Relaxed structures: W2S3Se

In a sheet of W2S3Se, every W atom was replaced by Nb, Mo, Sn or Re. Each began in the structure of W2S3Se, and the atoms and the in-plane lattice relaxed within its symmetry.

A sheet of Nb2S3Se, relaxed in PBE (GPAW):
6
Lattice="5.8511 0 0 0 3.377 0 0 0 16.3384" pbc="T T F"
Se 1.947 0 6.539
S 4.864 1.689 6.688
Nb 3.946 0 8.254
Nb 0.916 1.689 8.263
S 1.956 0 9.747
S 4.855 1.689 9.828

A sheet of Mo2S3Se, relaxed in PBE (GPAW):
6
Lattice="5.5663 0 0 0 3.2167 0 0 0 16.2978" pbc="T T F"
Se 1.85 0 6.508
S 4.631 1.608 6.68
Mo 3.718 0 8.229
Mo 0.906 1.608 8.227
S 1.849 0 9.759
S 4.63 1.608 9.791

A sheet of Re2S3Se, unstable to distortion according to a learned potential, relaxed in PBE (GPAW):
6
Lattice="5.7751 0 0 0 3.0718 0 0 0 16.2706" pbc="T T F"
S 4.792 1.536 6.516
Se 1.987 0 6.659
Re 4.053 0 8.22
Re 0.663 1.536 8.223
S 1.978 0 9.57
S 4.77 1.536 9.921

A sheet of Re2S3Se, held on the lattice of W2S3Se, relaxed in PBE (GPAW):
6
Lattice="5.5697 0 0 0 3.2188 0 0 0 16.3034" pbc="T T F"
S 4.597 1.609 6.536
Se 1.908 0 6.664
Re 3.94 0 8.239
Re 0.669 1.609 8.24
S 1.904 0 9.604
S 4.575 1.609 9.935
